Computed properties of BaSr2Ca2InAl5 (P-6m2)

This crystal was derived from Sr3Ca2InAl5 (P-6m2) by replacing 33.3% of the Sr by Ba in an ordered pattern.

r2SCAN: meta-GGA DFT (VASP), gave the structure
PBEsol: plane-wave DFT (GPAW), relaxed for itself
PET-OMat-S: machine-learned potential, relaxed for itself
LDA: plane-wave DFT (VASP), at the r2SCAN geometry

Computing times, on virtual CPUs of a shared Intel Xeon server
Method | k-points | One run
r2SCAN (VASP) | 7×7×3 | not given
r2SCAN (GPAW) | 7×7×3 | 3 min on 8 CPUs
PBEsol (GPAW) | 7×7×3 | 3 min on 2 CPUs
LDA (VASP) | 7×7×3 | not given
mBEEF (VASP) | 7×7×3 | not given
LAK (VASP) | 7×7×3 | not given
PET-OMat-S | n/a | under 1 s on 1 CPU
One run is the wall time to compute the 11-atom cell from scratch, at fixed geometry with those k-points, plus any analysis of its bands, orbitals and charges, which differs between methods.

The density of states is a broadened average over interpolated bands, and can be 20% or more from the value at the Fermi level itself.

{"space_group": "P-6m2 (No. 187)", "abc_angstrom": [5.796, 5.796, 10.911], "angles": [90, 90, 120], "sites": [["Al", "2i", 0.6667, 0.3333, 0.3071], ["Al", "3k", 0.0101, 0.505, 0.5], ["Ca", "2h", 0.3333, 0.6667, 0.1994], ["Ba", "1e", 0.6667, 0.3333, 0], ["Sr", "2g", 0, 0, 0.3293], ["In", "1a", 0, 0, 0]]}

Formation energy (eV/atom): r2SCAN gives −0.309, PBEsol gives −0.267, PET-OMat-S gives −0.271
Volume per atom (Å³): r2SCAN gives 28.85, PBEsol gives 27.95, PET-OMat-S gives 29.28
Bulk modulus (GPa): PET-OMat-S gives 31
Density of states within 0.4 eV of E_F (states/eV per atom): r2SCAN gives 0.53, PBEsol gives 0.57, LDA gives 0.60

It has no band gap in r2SCAN.

At 0 K, PET-OMat-S finds no imaginary vibration in a supercell of 44 atoms. Its r2SCAN energy of mixing from Sr3Ca2InAl5 and Ba3Ca2InAl5 in the P-6m2 structure is +3 meV/atom.